Relaxed structures: Ti2TaNbC4

In Ti2TaNbC4, one C atom in 16 (next to 2 Ta and 4 Ti) was replaced by B, N or P. All runs used one cell of 32 atoms, in which the atoms and the lattice relaxed.

Ti2TaNbC4 (Pmmm), relaxed in HSE06:
{"group": "Pmmm", "cell": {"a": 3.102, "b": 4.377, "c": 6.205}, "sites": [["C", "1b", 0.5, 0, 0], ["C", "1d", 0.5, 0, 0.5], ["C", "2r", 0, 0.5, 0.2484], ["Nb", "1h", 0.5, 0.5, 0.5], ["Ta", "1f", 0.5, 0.5, 0], ["Ti", "2q", 0, 0, 0.2512]]}

B substituting for C (next to 2 Ta and 4 Ti) in Ti2TaNbC4 (Pmmm), 1 in 16, relaxed in r2SCAN:
{"group": "Fmmm", "cell": {"a": 8.815, "b": 12.496, "c": 12.499}, "sites": [["B", "4a", 0, 0, 0], ["C", "4b", 0, 0, 0.5], ["C", "8c", 0, 0.25, 0.25], ["C", "8h", 0, 0.2495, 0.5], ["C", "8i", 0, 0, 0.2504], ["C", "32p", 0.2495, 0.1252, 0.376], ["Nb", "8d", 0.25, 0, 0.25], ["Nb", "8f", 0.25, 0.25, 0.25], ["Ta", "8e", 0.25, 0.25, 0], ["Ta", "8g", 0.2473, 0, 0.5], ["Ti", "16m", 0, 0.125, 0.3746], ["Ti", "16m", 0, 0.1262, 0.1266]]}

B substituting for C (next to 2 Ta and 4 Ti) in Ti2TaNbC4 (Pmmm), 1 in 16, relaxed in PBEsol:
{"group": "Fmmm", "cell": {"a": 8.754, "b": 12.413, "c": 12.415}, "sites": [["B", "4a", 0, 0, 0], ["C", "4b", 0, 0, 0.5], ["C", "8c", 0, 0.25, 0.25], ["C", "8h", 0, 0.2497, 0.5], ["C", "8i", 0, 0, 0.2503], ["C", "32p", 0.2497, 0.1251, 0.3757], ["Nb", "8d", 0.25, 0, 0.25], ["Nb", "8f", 0.25, 0.25, 0.25], ["Ta", "8e", 0.25, 0.25, 0], ["Ta", "8g", 0.2466, 0, 0.5], ["Ti", "16m", 0, 0.1251, 0.3745], ["Ti", "16m", 0, 0.1265, 0.1269]]}

B substituting for C (next to 2 Ta and 4 Ti) in Ti2TaNbC4 (Pmmm), 1 in 16, relaxed in HSE06:
{"group": "Fmmm", "cell": {"a": 8.775, "b": 12.433, "c": 12.435}, "sites": [["B", "4a", 0, 0, 0], ["C", "4b", 0, 0, 0.5], ["C", "8c", 0, 0.25, 0.25], ["C", "8h", 0, 0.2495, 0.5], ["C", "8i", 0, 0, 0.2505], ["C", "32p", 0.2495, 0.1252, 0.3755], ["Nb", "8d", 0.25, 0, 0.25], ["Nb", "8f", 0.25, 0.25, 0.25], ["Ta", "8e", 0.25, 0.25, 0], ["Ta", "8g", 0.2474, 0, 0.5], ["Ti", "16m", 0, 0.125, 0.3745], ["Ti", "16m", 0, 0.1262, 0.1266]]}

N substituting for C (next to 2 Ta and 4 Ti) in Ti2TaNbC4 (Pmmm), 1 in 16, relaxed in r2SCAN:
{"group": "Fmmm", "cell": {"a": 8.783, "b": 12.461, "c": 12.467}, "sites": [["C", "4b", 0, 0, 0.5], ["C", "8c", 0, 0.25, 0.25], ["C", "8h", 0, 0.249, 0], ["C", "8i", 0, 0, 0.249], ["C", "32p", 0.2494, 0.1246, 0.1234], ["N", "4a", 0, 0, 0], ["Nb", "8d", 0.25, 0, 0.25], ["Nb", "8f", 0.25, 0.25, 0.25], ["Ta", "8e", 0.25, 0.25, 0], ["Ta", "8g", 0.2453, 0, 0.5], ["Ti", "16m", 0, 0.1256, 0.1263], ["Ti", "16m", 0, 0.1257, 0.3737]]}

N substituting for C (next to 2 Ta and 4 Ti) in Ti2TaNbC4 (Pmmm), 1 in 16, relaxed in PBEsol:
{"group": "Fmmm", "cell": {"a": 8.726, "b": 12.378, "c": 12.382}, "sites": [["C", "4b", 0, 0, 0.5], ["C", "8c", 0, 0.25, 0.25], ["C", "8h", 0, 0.2492, 0], ["C", "8i", 0, 0, 0.2492], ["C", "32p", 0.2494, 0.1247, 0.1238], ["N", "4a", 0, 0, 0], ["Nb", "8d", 0.25, 0, 0.25], ["Nb", "8f", 0.25, 0.25, 0.25], ["Ta", "8e", 0.25, 0.25, 0], ["Ta", "8g", 0.2467, 0, 0.5], ["Ti", "16m", 0, 0.1255, 0.374], ["Ti", "16m", 0, 0.1256, 0.1262]]}

N substituting for C (next to 2 Ta and 4 Ti) in Ti2TaNbC4 (Pmmm), 1 in 16, relaxed in HSE06:
{"group": "Fmmm", "cell": {"a": 8.738, "b": 12.4, "c": 12.404}, "sites": [["C", "4b", 0, 0, 0.5], ["C", "8c", 0, 0.25, 0.25], ["C", "8h", 0, 0.2489, 0], ["C", "8i", 0, 0, 0.249], ["C", "32p", 0.2493, 0.1246, 0.1238], ["N", "4a", 0, 0, 0], ["Nb", "8d", 0.25, 0, 0.25], ["Nb", "8f", 0.25, 0.25, 0.25], ["Ta", "8e", 0.25, 0.25, 0], ["Ta", "8g", 0.2456, 0, 0.5], ["Ti", "16m", 0, 0.1257, 0.3736], ["Ti", "16m", 0, 0.1257, 0.1265]]}

P substituting for C (next to 2 Ta and 4 Ti) in Ti2TaNbC4 (Pmmm), 1 in 16, relaxed in r2SCAN:
{"group": "Fmmm", "cell": {"a": 8.916, "b": 12.564, "c": 12.569}, "sites": [["C", "4a", 0, 0, 0], ["C", "8c", 0, 0.25, 0.25], ["C", "8h", 0, 0.2499, 0.5], ["C", "8i", 0, 0, 0.25], ["C", "32p", 0.2489, 0.1252, 0.1239], ["Nb", "8d", 0.25, 0, 0.25], ["Nb", "8f", 0.25, 0.25, 0.25], ["P", "4b", 0, 0, 0.5], ["Ta", "8e", 0.25, 0.25, 0], ["Ta", "8g", 0.2325, 0, 0], ["Ti", "16m", 0, 0.1259, 0.1264], ["Ti", "16m", 0, 0.1321, 0.3673]]}

P substituting for C (next to 2 Ta and 4 Ti) in Ti2TaNbC4 (Pmmm), 1 in 16, relaxed in PBEsol:
{"group": "Fmmm", "cell": {"a": 8.856, "b": 12.478, "c": 12.482}, "sites": [["C", "4a", 0, 0, 0], ["C", "8c", 0, 0.25, 0.25], ["C", "8h", 0, 0.2498, 0.5], ["C", "8i", 0, 0, 0.2501], ["C", "32p", 0.2492, 0.1251, 0.1242], ["Nb", "8d", 0.25, 0, 0.25], ["Nb", "8f", 0.25, 0.25, 0.25], ["P", "4b", 0, 0, 0.5], ["Ta", "8e", 0.25, 0.25, 0], ["Ta", "8g", 0.2329, 0, 0], ["Ti", "16m", 0, 0.1258, 0.1262], ["Ti", "16m", 0, 0.1321, 0.3674]]}

P substituting for C (next to 2 Ta and 4 Ti) in Ti2TaNbC4 (Pmmm), 1 in 16, relaxed in HSE06:
{"group": "Fmmm", "cell": {"a": 8.872, "b": 12.5, "c": 12.503}, "sites": [["C", "4a", 0, 0, 0], ["C", "8c", 0, 0.25, 0.25], ["C", "8h", 0, 0.2498, 0.5], ["C", "8i", 0, 0, 0.2501], ["C", "32p", 0.2491, 0.1251, 0.1243], ["Nb", "8d", 0.25, 0, 0.25], ["Nb", "8f", 0.25, 0.25, 0.25], ["P", "4b", 0, 0, 0.5], ["Ta", "8e", 0.25, 0.25, 0], ["Ta", "8g", 0.2326, 0, 0], ["Ti", "16m", 0, 0.1259, 0.1265], ["Ti", "16m", 0, 0.132, 0.3672]]}
